Relaxed structures: Ge8SSe6Te

One point defect at a time was put into Ge8SSe6Te: Se vacancy (site 2 of 6); Te interstitial. The perfect cell has 32 atoms. Its lattice was held, and the atoms relaxed.

Ge8SSe6Te (P1), relaxed in PBEsol (GPAW):
32
Lattice="-6.6885 1.9659 -0.0411 0 7.8636 0 2.3485 3.9318 -13.3793" pbc="T T T"
Se 0.695 5.905 -12.565
Se 0.695 9.836 -12.565
Ge -1.375 7.855 -11.816
Ge -1.375 11.786 -11.816
Se -2.921 5.904 -10.912
Se -2.921 9.836 -10.912
Ge 1.756 5.892 -10.147
Ge 1.756 9.824 -10.147
Te 0.022 3.937 -9.17
Te 0.022 7.869 -9.17
Ge -2.101 5.893 -8.338
Ge -2.101 9.825 -8.338
Se -3.679 3.94 -7.463
Se -3.679 7.872 -7.463
Ge 1.037 3.925 -6.563
Ge 1.037 7.856 -6.563
Se -0.607 5.906 -5.808
Se -0.607 9.838 -5.808
Ge -2.667 3.921 -4.991
Ge -2.667 7.853 -4.991
S -4.119 5.906 -4.144
S -4.119 9.838 -4.144
Ge 0.499 1.959 -3.374
Ge 0.499 5.891 -3.374
Se -1.064 3.938 -2.511
Se -1.064 7.869 -2.511
Ge -3.183 1.962 -1.823
Ge -3.183 5.893 -1.823
Se -4.733 3.939 -0.919
Se -4.733 7.87 -0.919
Ge -0.079 3.925 -0.047
Ge -0.079 7.857 -0.047

A neutral Se vacancy (site 2 of 6) in Ge8SSe6Te (P1), 32-atom cell, relaxed in PBEsol (GPAW):
31
Lattice="-6.6885 1.9659 -0.0411 0 7.8636 0 2.3485 3.9318 -13.3793" pbc="T T T"
Se 0.656 9.854 -12.555
Se 0.669 5.93 -12.535
Ge -1.376 7.88 -11.844
Ge -1.345 11.784 -11.834
Se -2.974 5.919 -10.906
Se -2.965 9.851 -10.886
Ge 1.737 9.811 -10.171
Ge 1.745 5.911 -10.126
Te -0.009 7.868 -9.118
Te -0.012 3.948 -9.047
Ge -2.062 5.843 -8.492
Ge -2.104 9.876 -8.319
Se -3.746 3.868 -7.419
Se -3.758 7.871 -7.422
Ge -5.421 9.755 -6.66
Ge 0.972 4.122 -6.327
Se -0.647 9.884 -5.779
Ge -2.436 3.749 -5.057
Ge -2.669 7.867 -4.955
S -4.018 9.759 -4.17
S -4.247 6.044 -4.07
Ge 0.581 5.691 -3.822
Ge 0.422 1.961 -3.333
Se -1.053 3.961 -2.529
Se -1.128 7.895 -2.501
Ge -3.041 1.883 -1.817
Ge -3.232 5.943 -1.774
Se -4.762 3.962 -0.897
Se -4.76 7.904 -0.884
Ge -0.018 3.914 -0.074
Ge -0.107 7.876 -0.094

A neutral Te interstitial in Ge8SSe6Te (P1), 32-atom cell, relaxed in PBEsol (GPAW):
33
Lattice="-6.6885 1.9659 -0.0411 0 7.8636 0 2.3485 3.9318 -13.3793" pbc="T T T"
Se 0.691 9.994 -12.619
Se 0.758 6.05 -12.494
Ge -1.269 8.023 -11.849
Ge -1.224 11.9 -11.778
Se -2.807 6.022 -10.993
Se -2.797 9.939 -10.936
Ge -4.819 11.938 -10.337
Ge -4.715 7.924 -10.184
Te 0.246 7.958 -9.256
Te 0.251 4.005 -9.14
Ge -1.868 5.988 -8.599
Ge -1.878 9.897 -8.513
Se -3.513 4.031 -7.991
Se -3.392 7.836 -7.712
Ge -5.369 10.012 -6.757
Ge -5.199 5.953 -6.595
Se 0.056 6.092 -5.839
Se -0.131 9.846 -5.84
Te -2.505 4.285 -5.455
Ge -3.344 9.701 -5.278
Ge -2.479 7.303 -5.045
S -4.427 6.337 -3.818
S -4.647 9.985 -3.444
Ge 0.405 2.152 -3.289
Ge -6.11 7.998 -3.272
Se -1.437 4.083 -2.556
Se -1.358 8.144 -2.539
Ge -3.243 6.1 -1.678
Ge -3.104 2.125 -1.557
Se -4.807 4.16 -0.764
Se -4.8 8.002 -0.681
Ge -0.112 0.186 -0.164
Ge -0.145 4.075 -0.228
